Relaxed structures: Si5C

In Si5C, every C atom was replaced by Ge or Sn. Each began in the structure of Si5C, and the atoms and the lattice relaxed within its symmetry.

Si5C (I-4m2), relaxed in vdW-DF3-opt2 (Quantum ESPRESSO):
{"group": "I-4m2", "cell": {"a": 3.589, "c": 15.472}, "sites": [["C", "2c", 0, 0.5, 0.25], ["Si", "2a", 0, 0, 0], ["Si", "4e", 0, 0, 0.3144], ["Si", "4f", 0, 0.5, 0.5923]]}

Si5Sn (I-4m2), relaxed in vdW-DF3-opt2 (Quantum ESPRESSO):
{"group": "I-4m2", "cell": {"a": 3.982, "c": 17.001}, "sites": [["Si", "2a", 0, 0, 0], ["Si", "4e", 0, 0, 0.3444], ["Si", "4f", 0, 0.5, 0.5783], ["Sn", "2c", 0, 0.5, 0.25]]}
